Relaxed structures: Au

In pure Au, a fraction x of the Au atoms was replaced by Ag. Every composition used one cell of 4 atoms, and the atoms and the lattice relaxed.

AgAu3 (Pm-3m), relaxed in PBE (GPAW):
{"group": "Pm-3m", "cell": {"a": 4.163}, "sites": [["Ag", "1a", 0, 0, 0], ["Au", "3c", 0, 0.5, 0.5]]}

AgAu (P4/mmm), relaxed in PBE (GPAW):
{"group": "P4/mmm", "cell": {"a": 2.921, "c": 4.2}, "sites": [["Ag", "1a", 0, 0, 0], ["Au", "1d", 0.5, 0.5, 0.5]]}

AgAu (P4/mmm), relaxed in r2SCAN+rVV10 (VASP):
{"group": "P4/mmm", "cell": {"a": 2.869, "c": 4.158}, "sites": [["Ag", "1a", 0, 0, 0], ["Au", "1d", 0.5, 0.5, 0.5]]}
